CsLiCdS2 (I-4m2)

The starting structure is a calculated one from the Open Quantum Materials Database.

Structure relaxed by r2SCAN in the program VASP. Relaxed separately: the hybrid HSE06 (VASP).

Computing times, on virtual CPUs of a shared Intel Xeon server
Method | k-points | One run
r2SCAN (VASP) | 6×6×6 | not given
rSCAN (GPAW) | 6×6×6 | 4.8 min on 2 CPUs
TM (VASP) | 6×6×6 | not given
DSH (VASP) | 3×3×3 | not given
HSE06 (VASP) | 4×4×4 | not given
One run is the wall time to compute the 5-atom cell from scratch, at fixed geometry with those k-points, plus any analysis of its bands, orbitals and charges, which differs between methods. One run of DSH (VASP) leaves out the run for its permittivity. Semilocal runs correct the energies, forces and stresses of HSE06 (VASP) for a coarse k-mesh, and a single run's time leaves them out.

The formation energy's elemental references include the S8 molecule. A mobility here is the drift mobility that phonons alone allow, with no impurities, defects or alloy disorder; a Hall mobility can be 0.6 to 2 times that. It is from the Boltzmann equation at the r2SCAN geometry, with bands fitted to a separate HSE06 run and spin–orbit coupling added. The phonons and couplings are PBEsol's, as the program for them takes no meta-GGA. The phonons are adjusted to match the speeds of sound and zone-centre vibrations of r2SCAN (VASP), and PBEsol's permittivity is lowered by a rule tuned to measured ones. In tests with r2SCAN the mobility was 0.7 to 1.2 times the highest measured one for the purest crystals (Si, Ge, GaAs and InP). Across 33 crystals this ratio was typically 1.3, as it was with PBEsol, and between 0.8 and 5 in four cases out of five. A change of under about 10% can be numerical. The HSE06 k-mesh is coarse, which can put its gap about 0.05 eV off.

data_CsLiCdS2
_symmetry_space_group_name_H-M 'I-4m2'
_symmetry_Int_Tables_number 119
_cell_length_a 4.262
_cell_length_b 4.262
_cell_length_c 14.307
_cell_angle_alpha 90
_cell_angle_beta 90
_cell_angle_gamma 90
loop_
_atom_site_label
_atom_site_fract_x
_atom_site_fract_y
_atom_site_fract_z
Li1 0 0.5 0.25
S1 0 0 0.3483
Cd1 0.5 0 0.25
Cs1 0 0 0

Method | Band gap (eV) | Formation energy (eV/atom) | Volume per atom (Å³) | Electron mobility at 300 K (mean over directions), in cm²/(V s)
r2SCAN | 2.68 | −1.275 | 25.99 | 91
HSE06 | 3.20 | −1.164 | 26.17 | n/a

In r2SCAN the gap is direct; the valence edge is mainly S p; the conduction edge is mainly Cd s and S s. Local-orbital PBEsol+D3(BJ) in the program SIESTA disagrees on the volume per atom, giving 23.39 Å³. LDA in the program GPAW disagrees on the band gap, giving 1.88 eV.

At 0 K, r2SCAN finds no imaginary vibration at the zone centre.